Relaxed structures: InAu2Bi

Films of InAu2Bi with (11-20) faces were cut to different thicknesses. Each has the bulk's composition, and bare surfaces. The in-plane lattice was held at the bulk's, and all atoms relaxed.

InAu2Bi (P-6m2), relaxed in PBEsol (GPAW):
{"group": "P-6m2", "cell": {"a": 4.404, "c": 5.611}, "sites": [["Au", "2i", "2/3", "1/3", 0.2443], ["Bi", "1d", "1/3", "2/3", 0.5], ["In", "1a", 0, 0, 0]]}

The (11-20) surface of InAu2Bi (P-6m2), 4.4 Å film, relaxed in PBEsol (GPAW):
8
Lattice="5.6107 0 0 0 7.6314 0 0 0 15.2119" pbc="T T F"
Bi 2.805 0.622 6.135
In 0 4.466 6.099
Au 1.378 2.544 7.586
Au 4.232 2.544 7.586
Au 1.378 6.36 7.625
Au 4.232 6.36 7.625
In 0 0.65 9.113
Bi 2.805 4.437 9.077

The (11-20) surface of InAu2Bi (P-6m2), 6.6 Å film, relaxed in PBEsol (GPAW):
12
Lattice="5.6107 0 0 0 7.6314 0 0 0 17.4238" pbc="T T F"
Bi 2.805 1.251 6.344
Au 1.392 6.429 6.66
Au 4.219 6.429 6.66
In 0 3.959 6.814
In 0 0.032 8.712
Au 1.418 2.353 8.712
Au 4.193 2.353 8.712
Bi 2.805 4.915 8.712
In 0 3.959 10.61
Au 1.392 6.429 10.764
Au 4.219 6.429 10.764
Bi 2.805 1.251 11.08

The (11-20) surface of InAu2Bi (P-6m2), 8.8 Å film, relaxed in PBEsol (GPAW):
16
Lattice="5.6107 0 0 0 7.6314 0 0 0 19.6357" pbc="T T F"
Bi 2.805 1.343 6.291
Au 1.379 6.563 6.739
Au 4.231 6.563 6.739
In 0 4.044 6.769
Au 1.396 2.324 8.635
Au 4.214 2.324 8.635
Bi 2.805 4.917 8.681
In 0 7.537 8.967
In 0 3.721 10.668
Bi 2.805 1.101 10.955
Au 1.396 6.14 11.001
Au 4.214 6.14 11.001
In 0 0.228 12.867
Au 1.379 2.747 12.897
Au 4.231 2.747 12.897
Bi 2.805 5.158 13.345
